Crystal record: LaScPS (R3m)

LaScPS was modelled from LaYPS (R3m) by replacing Y by Sc.

How was it computed?
We optimised the atoms and lattice with plane-wave r2SCAN in our DFT code, keeping the symmetry. For comparison we relaxed it with PBEsol (our DFT code).

Computing times, on virtual CPUs of a shared AMD EPYC server
Method | k-points | One run
r2SCAN (our DFT code) | 10×10×10 | 52 s on 1 CPU
PBEsol (our DFT code) | 10×10×10 | 43 s on 1 CPU
SCAN (GPAW) | 10×10×10 | not given
rMS-RPBEl (VASP) | 10×10×10 | not given
HSE06 (our DFT code) | 8×8×8 | 42 s on 4 CPUs
One run is the wall time to compute the 4-atom cell from scratch, at fixed geometry with those k-points, plus any analysis of its bands, orbitals and charges, which differs between methods.

The formation energy's elemental references include orthorhombic P and the S8 molecule. The plasma energy is the unscreened one, from the bands' slopes on the Fermi surface, which was sampled on a fine grid of its own, and not on the k-mesh. It is not the plasmon's energy, which is shifted by transitions between bands. Among metals that have been measured, Drude fits to optical data mostly come within 10% of such values for simple and noble metals. They are up to about 40% lower for transition metals and their compounds, and lower still for strongly correlated ones. The mean over directions is a root mean square. The resistivity is only the part that phonons cause in a perfect, ordered crystal, by the Boltzmann equation with harmonic phonons and no thermal expansion. In tests, half of 74 compounds measured 1.1 to 2 times r2SCAN's value, or 1.2 to 2.1 times PBEsol's, in part from their defects. A quarter measured more, carbides often several times as much, and a few about a third less than was computed. The mean over directions is the inverse of the mean conductivity, and is near a polycrystal's value.

Where are the atoms?
data_LaScPS
_symmetry_space_group_name_H-M 'R3m'
_symmetry_Int_Tables_number 160
_cell_length_a 3.965
_cell_length_b 3.965
_cell_length_c 19.649
_cell_angle_alpha 90
_cell_angle_beta 90
_cell_angle_gamma 120
loop_
_atom_site_label
_atom_site_fract_x
_atom_site_fract_y
_atom_site_fract_z
P1 0 0 0.7581
S1 0 0 0.2371
Sc1 0 0 0.4946
La1 0 0 0

What is known of its stability?
At 0 K, r2SCAN finds no imaginary vibration in a supercell of 256 atoms.

What does the calculation predict?
Method | Formation energy (eV/atom) | Volume per atom (Å³) | Resistivity from phonons at 300 K (mean over directions), in μΩ cm | Drude plasma energy (mean over directions), in eV
r2SCAN | −2.040 | 22.29 | 17.7 | 4.48
PBEsol | −1.855 | 21.39 | 15.7 | 4.59

It has no band gap in r2SCAN. It has none in HSE06 either.